Relaxed structures: NbWS2Se2

In NbWS2Se2, one W atom in 4 was replaced by V, Fe or Ta. All runs used one cell of 24 atoms, in which the atoms and the lattice relaxed.

V substituting for W in NbWS2Se2 (P3m1), 1 in 4, relaxed in PBE+D3(BJ) (GPAW):
{"group": "P3m1", "cell": {"a": 6.585, "c": 12.261}, "sites": [["Nb", "1b", "1/3", "2/3", 0.2614], ["Nb", "3d", 0.3337, 0.1668, 0.2615], ["S", "1a", 0, 0, 0.3866], ["S", "1b", "1/3", "2/3", 0.6168], ["S", "3d", 0.0002, 0.5001, 0.3871], ["S", "3d", 0.3281, 0.164, 0.6196], ["Se", "1a", 0, 0, 0.1191], ["Se", "1b", "1/3", "2/3", 0.8762], ["Se", "3d", 0.3283, 0.1641, 0.8748], ["Se", "3d", 0.5, 0.0001, 0.1187], ["V", "1a", 0, 0, 0.7391], ["W", "3d", 0.5004, 0.0008, 0.7386]]}

Fe substituting for W in NbWS2Se2 (P3m1), 1 in 4, spin-polarized, relaxed in PBE+D3(BJ) (GPAW):
{"group": "P3m1", "cell": {"a": 6.575, "c": 12.194}, "sites": [["Fe", "1a", 0, 0, 0.7422], ["Nb", "1b", "1/3", "2/3", 0.2605], ["Nb", "3d", 0.3356, 0.1678, 0.2608], ["S", "1a", 0, 0, 0.3858], ["S", "1b", "1/3", "2/3", 0.6142], ["S", "3d", 0.0004, 0.5002, 0.3875], ["S", "3d", 0.3214, 0.1607, 0.6213], ["Se", "1a", 0, 0, 0.1187], ["Se", "1b", "1/3", "2/3", 0.8774], ["Se", "3d", 0.3269, 0.1634, 0.8756], ["Se", "3d", 0.5, 0.0001, 0.1169], ["W", "3d", 0.0006, 0.5003, 0.7383]]}

Ta substituting for W in NbWS2Se2 (P3m1), 1 in 4, relaxed in PBE+D3(BJ) (GPAW):
{"group": "P3m1", "cell": {"a": 6.618, "c": 12.298}, "sites": [["Nb", "1b", "1/3", "2/3", 0.2616], ["Nb", "3d", 0.3337, 0.1669, 0.2615], ["S", "1a", 0, 0, 0.3854], ["S", "1b", "1/3", "2/3", 0.6182], ["S", "3d", 0.0004, 0.5002, 0.3862], ["S", "3d", 0.3394, 0.1697, 0.6164], ["Se", "1a", 0, 0, 0.1198], ["Se", "1b", "1/3", "2/3", 0.876], ["Se", "3d", 0.0002, 0.5001, 0.1196], ["Se", "3d", 0.3367, 0.1683, 0.8773], ["Ta", "1a", 0, 0, 0.7377], ["W", "3d", 0.5005, 0.001, 0.7393]]}
